Relaxed structures: Ga2SSe2

Superlattices of Ga2SSe2 and Al2SSe2 were built with (001) interfaces. Each has n planes of Ga and then n of Al, and n was varied. Indices refer to the conventional cell of the ordered crystal (I41md). Each stands free: its atoms and lattice relaxed, so the two kinds of layer share one in-plane lattice. The two pure crystals are given unstrained, in the same structure.

AlGaSSe2 (Imm2), 1 + 1 superlattice, relaxed in PBEsol (GPAW):
{"group": "Imm2", "cell": {"a": 6.928, "b": 6.991, "c": 11.179}, "sites": [["Al", "4c", 0.2341, 0, 0.0002], ["Ga", "4d", 0, 0.2632, 0.2514], ["S", "2a", 0, 0, 0.3673], ["S", "2b", 0, 0.5, 0.6103], ["Se", "4c", 0.2399, 0, 0.7845], ["Se", "4d", 0, 0.2574, 0.0336]]}

AlGaSSe2 (Imm2), 1 + 1 superlattice, relaxed in r2SCAN (VASP):
{"group": "Imm2", "cell": {"a": 6.966, "b": 7.017, "c": 11.231}, "sites": [["Al", "4c", 0.234, 0, 0.0004], ["Ga", "4d", 0, 0.2629, 0.2513], ["S", "2a", 0, 0, 0.363], ["S", "2b", 0, 0.5, 0.607], ["Se", "4c", 0.2442, 0, 0.7862], ["Se", "4d", 0, 0.2538, 0.0354]]}

AlGaSSe2 (Pmm2), 2 + 2 superlattice, relaxed in PBEsol (GPAW):
{"group": "Pmm2", "cell": {"a": 6.965, "b": 6.965, "c": 11.175}, "sites": [["Al", "2f", 0.2655, 0.5, 0.4996], ["Al", "2g", 0, 0.2657, 0.2506], ["Ga", "2e", 0.2366, 0, 0.002], ["Ga", "2h", 0.5, 0.2368, 0.751], ["S", "1a", 0, 0, 0.36], ["S", "1b", 0, 0.5, 0.6091], ["S", "1c", 0.5, 0, 0.1185], ["S", "1d", 0.5, 0.5, 0.8676], ["Se", "2e", 0.2413, 0, 0.7844], ["Se", "2f", 0.2576, 0.5, 0.2837], ["Se", "2g", 0, 0.2593, 0.0349], ["Se", "2h", 0.5, 0.2429, 0.5331]]}

AlGaSSe2 (Pmm2), 2 + 2 superlattice, relaxed in r2SCAN (VASP):
{"group": "Pmm2", "cell": {"a": 6.994, "b": 6.995, "c": 11.229}, "sites": [["Al", "2f", 0.2658, 0.5, 0.5002], ["Al", "2g", 0, 0.266, 0.2506], ["Ga", "2e", 0.237, 0, 0.0014], ["Ga", "2h", 0.5, 0.2373, 0.7511], ["S", "1a", 0, 0, 0.3566], ["S", "1b", 0, 0.5, 0.6063], ["S", "1c", 0.5, 0, 0.1136], ["S", "1d", 0.5, 0.5, 0.8635], ["Se", "2e", 0.2449, 0, 0.7859], ["Se", "2f", 0.254, 0.5, 0.2859], ["Se", "2g", 0, 0.2554, 0.0365], ["Se", "2h", 0.5, 0.2463, 0.5351]]}
